Relaxed structures: Mg2Pd3Sb

Biaxial strain was applied to Mg2Pd3Sb in the (0001) plane. Positive strain is tensile. Indices refer to the conventional cell of the ordered crystal (P-3m1). The atoms and the rest of the lattice relaxed, so that the only stress is the imposed one.

Mg2Pd3Sb (P-3m1), relaxed in HSEsol (our DFT code):
{"group": "P-3m1", "cell": {"a": 4.499, "c": 5.512}, "sites": [["Mg", "2d", "1/3", "2/3", 0.1602], ["Pd", "1a", 0, 0, 0], ["Pd", "2d", "1/3", "2/3", 0.6645], ["Sb", "1b", 0, 0, 0.5]]}

Mg2Pd3Sb (P-3m1), relaxed in HSE06 (our DFT code):
{"group": "P-3m1", "cell": {"a": 4.542, "c": 5.563}, "sites": [["Mg", "2d", "1/3", "2/3", 0.1608], ["Pd", "1a", 0, 0, 0], ["Pd", "2d", "1/3", "2/3", 0.6657], ["Sb", "1b", 0, 0, 0.5]]}

Mg2Pd3Sb (P-3m1), relaxed in vdW-DF (SIESTA):
{"group": "P-3m1", "cell": {"a": 4.666, "c": 5.737}, "sites": [["Mg", "2d", "1/3", "2/3", 0.161], ["Pd", "1a", 0, 0, 0], ["Pd", "2d", "1/3", "2/3", 0.6795], ["Sb", "1b", 0, 0, 0.5]]}

Mg2Pd3Sb (P-3m1), -2.4% biaxial strain in the (0001) plane, relaxed in r2SCAN (our DFT code):
{"group": "P-3m1", "cell": {"a": 4.437, "c": 5.667}, "sites": [["Mg", "2d", "1/3", "2/3", 0.1606], ["Pd", "1a", 0, 0, 0], ["Pd", "2d", "1/3", "2/3", 0.6738], ["Sb", "1b", 0, 0, 0.5]]}

Mg2Pd3Sb (P-3m1), -2.4% biaxial strain in the (0001) plane, relaxed in PBEsol (our DFT code):
{"group": "P-3m1", "cell": {"a": 4.419, "c": 5.635}, "sites": [["Mg", "2d", "1/3", "2/3", 0.1591], ["Pd", "1a", 0, 0, 0], ["Pd", "2d", "1/3", "2/3", 0.6696], ["Sb", "1b", 0, 0, 0.5]]}

Mg2Pd3Sb (P-3m1), -2.4% biaxial strain in the (0001) plane, relaxed in r2SCAN+SOC (our DFT code):
{"group": "P-3m1", "cell": {"a": 4.437, "c": 5.666}, "sites": [["Mg", "2d", "1/3", "2/3", 0.1607], ["Pd", "1a", 0, 0, 0], ["Pd", "2d", "1/3", "2/3", 0.674], ["Sb", "1b", 0, 0, 0.5]]}

Mg2Pd3Sb (P-3m1), -2.4% biaxial strain in the (0001) plane, relaxed in OFR2 (VASP):
{"group": "P-3m1", "cell": {"a": 4.414, "c": 5.638}, "sites": [["Mg", "2d", "1/3", "2/3", 0.1591], ["Pd", "1a", 0, 0, 0], ["Pd", "2d", "1/3", "2/3", 0.6726], ["Sb", "1b", 0, 0, 0.5]]}

Mg2Pd3Sb (P-3m1), -2.4% biaxial strain in the (0001) plane, relaxed in HSEsol (our DFT code):
{"group": "P-3m1", "cell": {"a": 4.391, "c": 5.621}, "sites": [["Mg", "2d", "1/3", "2/3", 0.1608], ["Pd", "1a", 0, 0, 0], ["Pd", "2d", "1/3", "2/3", 0.67], ["Sb", "1b", 0, 0, 0.5]]}

Mg2Pd3Sb (P-3m1), -2.4% biaxial strain in the (0001) plane, relaxed in HSE06 (our DFT code):
{"group": "P-3m1", "cell": {"a": 4.433, "c": 5.675}, "sites": [["Mg", "2d", "1/3", "2/3", 0.161], ["Pd", "1a", 0, 0, 0], ["Pd", "2d", "1/3", "2/3", 0.6708], ["Sb", "1b", 0, 0, 0.5]]}

Mg2Pd3Sb (P-3m1), -2.4% biaxial strain in the (0001) plane, relaxed in vdW-DF (SIESTA):
{"group": "P-3m1", "cell": {"a": 4.554, "c": 5.878}, "sites": [["Mg", "2d", "1/3", "2/3", 0.1598], ["Pd", "1a", 0, 0, 0], ["Pd", "2d", "1/3", "2/3", 0.6861], ["Sb", "1b", 0, 0, 0.5]]}

Mg2Pd3Sb (P-3m1), -1.2% biaxial strain in the (0001) plane, relaxed in r2SCAN (our DFT code):
{"group": "P-3m1", "cell": {"a": 4.492, "c": 5.604}, "sites": [["Mg", "2d", "1/3", "2/3", 0.1603], ["Pd", "1a", 0, 0, 0], ["Pd", "2d", "1/3", "2/3", 0.6701], ["Sb", "1b", 0, 0, 0.5]]}

Mg2Pd3Sb (P-3m1), -1.2% biaxial strain in the (0001) plane, relaxed in PBEsol (our DFT code):
{"group": "P-3m1", "cell": {"a": 4.473, "c": 5.572}, "sites": [["Mg", "2d", "1/3", "2/3", 0.1589], ["Pd", "1a", 0, 0, 0], ["Pd", "2d", "1/3", "2/3", 0.6667], ["Sb", "1b", 0, 0, 0.5]]}

Mg2Pd3Sb (P-3m1), -1.2% biaxial strain in the (0001) plane, relaxed in r2SCAN+SOC (our DFT code):
{"group": "P-3m1", "cell": {"a": 4.491, "c": 5.603}, "sites": [["Mg", "2d", "1/3", "2/3", 0.1603], ["Pd", "1a", 0, 0, 0], ["Pd", "2d", "1/3", "2/3", 0.6702], ["Sb", "1b", 0, 0, 0.5]]}

Mg2Pd3Sb (P-3m1), -1.2% biaxial strain in the (0001) plane, relaxed in OFR2 (VASP):
{"group": "P-3m1", "cell": {"a": 4.468, "c": 5.572}, "sites": [["Mg", "2d", "1/3", "2/3", 0.1588], ["Pd", "1a", 0, 0, 0], ["Pd", "2d", "1/3", "2/3", 0.6687], ["Sb", "1b", 0, 0, 0.5]]}

Mg2Pd3Sb (P-3m1), -1.2% biaxial strain in the (0001) plane, relaxed in HSEsol (our DFT code):
{"group": "P-3m1", "cell": {"a": 4.445, "c": 5.562}, "sites": [["Mg", "2d", "1/3", "2/3", 0.1604], ["Pd", "1a", 0, 0, 0], ["Pd", "2d", "1/3", "2/3", 0.6666], ["Sb", "1b", 0, 0, 0.5]]}

Mg2Pd3Sb (P-3m1), -1.2% biaxial strain in the (0001) plane, relaxed in HSE06 (our DFT code):
{"group": "P-3m1", "cell": {"a": 4.487, "c": 5.615}, "sites": [["Mg", "2d", "1/3", "2/3", 0.1606], ["Pd", "1a", 0, 0, 0], ["Pd", "2d", "1/3", "2/3", 0.6675], ["Sb", "1b", 0, 0, 0.5]]}

Mg2Pd3Sb (P-3m1), -1.2% biaxial strain in the (0001) plane, relaxed in vdW-DF (SIESTA):
{"group": "P-3m1", "cell": {"a": 4.61, "c": 5.801}, "sites": [["Mg", "2d", "1/3", "2/3", 0.1605], ["Pd", "1a", 0, 0, 0], ["Pd", "2d", "1/3", "2/3", 0.6825], ["Sb", "1b", 0, 0, 0.5]]}

Mg2Pd3Sb (P-3m1), +1.2% biaxial strain in the (0001) plane, relaxed in r2SCAN (our DFT code):
{"group": "P-3m1", "cell": {"a": 4.601, "c": 5.509}, "sites": [["Mg", "2d", "1/3", "2/3", 0.1604], ["Pd", "1a", 0, 0, 0], ["Pd", "2d", "1/3", "2/3", 0.6666], ["Sb", "1b", 0, 0, 0.5]]}

Mg2Pd3Sb (P-3m1), +1.2% biaxial strain in the (0001) plane, relaxed in PBEsol (our DFT code):
{"group": "P-3m1", "cell": {"a": 4.582, "c": 5.48}, "sites": [["Mg", "2d", "1/3", "2/3", 0.159], ["Pd", "1a", 0, 0, 0], ["Pd", "2d", "1/3", "2/3", 0.6635], ["Sb", "1b", 0, 0, 0.5]]}

Mg2Pd3Sb (P-3m1), +1.2% biaxial strain in the (0001) plane, relaxed in r2SCAN+SOC (our DFT code):
{"group": "P-3m1", "cell": {"a": 4.6, "c": 5.508}, "sites": [["Mg", "2d", "1/3", "2/3", 0.1603], ["Pd", "1a", 0, 0, 0], ["Pd", "2d", "1/3", "2/3", 0.6664], ["Sb", "1b", 0, 0, 0.5]]}

Mg2Pd3Sb (P-3m1), +1.2% biaxial strain in the (0001) plane, relaxed in OFR2 (VASP):
{"group": "P-3m1", "cell": {"a": 4.577, "c": 5.476}, "sites": [["Mg", "2d", "1/3", "2/3", 0.159], ["Pd", "1a", 0, 0, 0], ["Pd", "2d", "1/3", "2/3", 0.6652], ["Sb", "1b", 0, 0, 0.5]]}

Mg2Pd3Sb (P-3m1), +1.2% biaxial strain in the (0001) plane, relaxed in HSEsol (our DFT code):
{"group": "P-3m1", "cell": {"a": 4.553, "c": 5.467}, "sites": [["Mg", "2d", "1/3", "2/3", 0.1607], ["Pd", "1a", 0, 0, 0], ["Pd", "2d", "1/3", "2/3", 0.6638], ["Sb", "1b", 0, 0, 0.5]]}

Mg2Pd3Sb (P-3m1), +1.2% biaxial strain in the (0001) plane, relaxed in HSE06 (our DFT code):
{"group": "P-3m1", "cell": {"a": 4.596, "c": 5.515}, "sites": [["Mg", "2d", "1/3", "2/3", 0.1617], ["Pd", "1a", 0, 0, 0], ["Pd", "2d", "1/3", "2/3", 0.6656], ["Sb", "1b", 0, 0, 0.5]]}

Mg2Pd3Sb (P-3m1), +1.2% biaxial strain in the (0001) plane, relaxed in vdW-DF (SIESTA):
{"group": "P-3m1", "cell": {"a": 4.722, "c": 5.683}, "sites": [["Mg", "2d", "1/3", "2/3", 0.1612], ["Pd", "1a", 0, 0, 0], ["Pd", "2d", "1/3", "2/3", 0.6765], ["Sb", "1b", 0, 0, 0.5]]}

Mg2Pd3Sb (P-3m1), +2.4% biaxial strain in the (0001) plane, relaxed in r2SCAN (our DFT code):
{"group": "P-3m1", "cell": {"a": 4.655, "c": 5.467}, "sites": [["Mg", "2d", "1/3", "2/3", 0.1607], ["Pd", "1a", 0, 0, 0], ["Pd", "2d", "1/3", "2/3", 0.6657], ["Sb", "1b", 0, 0, 0.5]]}

Mg2Pd3Sb (P-3m1), +2.4% biaxial strain in the (0001) plane, relaxed in PBEsol (our DFT code):
{"group": "P-3m1", "cell": {"a": 4.636, "c": 5.439}, "sites": [["Mg", "2d", "1/3", "2/3", 0.1589], ["Pd", "1a", 0, 0, 0], ["Pd", "2d", "1/3", "2/3", 0.6623], ["Sb", "1b", 0, 0, 0.5]]}

Mg2Pd3Sb (P-3m1), +2.4% biaxial strain in the (0001) plane, relaxed in r2SCAN+SOC (our DFT code):
{"group": "P-3m1", "cell": {"a": 4.655, "c": 5.467}, "sites": [["Mg", "2d", "1/3", "2/3", 0.1605], ["Pd", "1a", 0, 0, 0], ["Pd", "2d", "1/3", "2/3", 0.6655], ["Sb", "1b", 0, 0, 0.5]]}

Mg2Pd3Sb (P-3m1), +2.4% biaxial strain in the (0001) plane, relaxed in OFR2 (VASP):
{"group": "P-3m1", "cell": {"a": 4.631, "c": 5.435}, "sites": [["Mg", "2d", "1/3", "2/3", 0.1589], ["Pd", "1a", 0, 0, 0], ["Pd", "2d", "1/3", "2/3", 0.6639], ["Sb", "1b", 0, 0, 0.5]]}

Mg2Pd3Sb (P-3m1), +2.4% biaxial strain in the (0001) plane, relaxed in HSEsol (our DFT code):
{"group": "P-3m1", "cell": {"a": 4.607, "c": 5.415}, "sites": [["Mg", "2d", "1/3", "2/3", 0.1618], ["Pd", "1a", 0, 0, 0], ["Pd", "2d", "1/3", "2/3", 0.6642], ["Sb", "1b", 0, 0, 0.5]]}

Mg2Pd3Sb (P-3m1), +2.4% biaxial strain in the (0001) plane, relaxed in HSE06 (our DFT code):
{"group": "P-3m1", "cell": {"a": 4.651, "c": 5.463}, "sites": [["Mg", "2d", "1/3", "2/3", 0.1628], ["Pd", "1a", 0, 0, 0], ["Pd", "2d", "1/3", "2/3", 0.666], ["Sb", "1b", 0, 0, 0.5]]}

Mg2Pd3Sb (P-3m1), +2.4% biaxial strain in the (0001) plane, relaxed in vdW-DF (SIESTA):
{"group": "P-3m1", "cell": {"a": 4.778, "c": 5.641}, "sites": [["Mg", "2d", "1/3", "2/3", 0.1615], ["Pd", "1a", 0, 0, 0], ["Pd", "2d", "1/3", "2/3", 0.6751], ["Sb", "1b", 0, 0, 0.5]]}

Mg2Pd3Sb (P-3m1), +2.4% biaxial strain in the (0001) plane, other dimensions held, relaxed in r2SCAN (our DFT code):
{"group": "P-3m1", "cell": {"a": 4.655, "c": 5.553}, "sites": [["Mg", "2d", "1/3", "2/3", 0.1598], ["Pd", "1a", 0, 0, 0], ["Pd", "2d", "1/3", "2/3", 0.6652], ["Sb", "1b", 0, 0, 0.5]]}

Mg2Pd3Sb (P-3m1), +2.4% biaxial strain in the (0001) plane, other dimensions held, relaxed in PBEsol (our DFT code):
{"group": "P-3m1", "cell": {"a": 4.636, "c": 5.523}, "sites": [["Mg", "2d", "1/3", "2/3", 0.1582], ["Pd", "1a", 0, 0, 0], ["Pd", "2d", "1/3", "2/3", 0.6615], ["Sb", "1b", 0, 0, 0.5]]}

Mg2Pd3Sb (P-3m1), +2.4% biaxial strain in the (0001) plane, other dimensions held, relaxed in r2SCAN+SOC (our DFT code):
{"group": "P-3m1", "cell": {"a": 4.655, "c": 5.553}, "sites": [["Mg", "2d", "1/3", "2/3", 0.1596], ["Pd", "1a", 0, 0, 0], ["Pd", "2d", "1/3", "2/3", 0.665], ["Sb", "1b", 0, 0, 0.5]]}

Mg2Pd3Sb (P-3m1), +2.4% biaxial strain in the (0001) plane, other dimensions held, relaxed in OFR2 (VASP):
{"group": "P-3m1", "cell": {"a": 4.631, "c": 5.522}, "sites": [["Mg", "2d", "1/3", "2/3", 0.1582], ["Pd", "1a", 0, 0, 0], ["Pd", "2d", "1/3", "2/3", 0.6636], ["Sb", "1b", 0, 0, 0.5]]}

Mg2Pd3Sb (P-3m1), +2.4% biaxial strain in the (0001) plane, other dimensions held, relaxed in HSEsol (our DFT code):
{"group": "P-3m1", "cell": {"a": 4.607, "c": 5.512}, "sites": [["Mg", "2d", "1/3", "2/3", 0.1607], ["Pd", "1a", 0, 0, 0], ["Pd", "2d", "1/3", "2/3", 0.6627], ["Sb", "1b", 0, 0, 0.5]]}

Mg2Pd3Sb (P-3m1), +2.4% biaxial strain in the (0001) plane, other dimensions held, relaxed in HSE06 (our DFT code):
{"group": "P-3m1", "cell": {"a": 4.651, "c": 5.563}, "sites": [["Mg", "2d", "1/3", "2/3", 0.1618], ["Pd", "1a", 0, 0, 0], ["Pd", "2d", "1/3", "2/3", 0.6649], ["Sb", "1b", 0, 0, 0.5]]}

Mg2Pd3Sb (P-3m1), +2.4% biaxial strain in the (0001) plane, other dimensions held, relaxed in vdW-DF (SIESTA):
{"group": "P-3m1", "cell": {"a": 4.778, "c": 5.737}, "sites": [["Mg", "2d", "1/3", "2/3", 0.1603], ["Pd", "1a", 0, 0, 0], ["Pd", "2d", "1/3", "2/3", 0.676], ["Sb", "1b", 0, 0, 0.5]]}
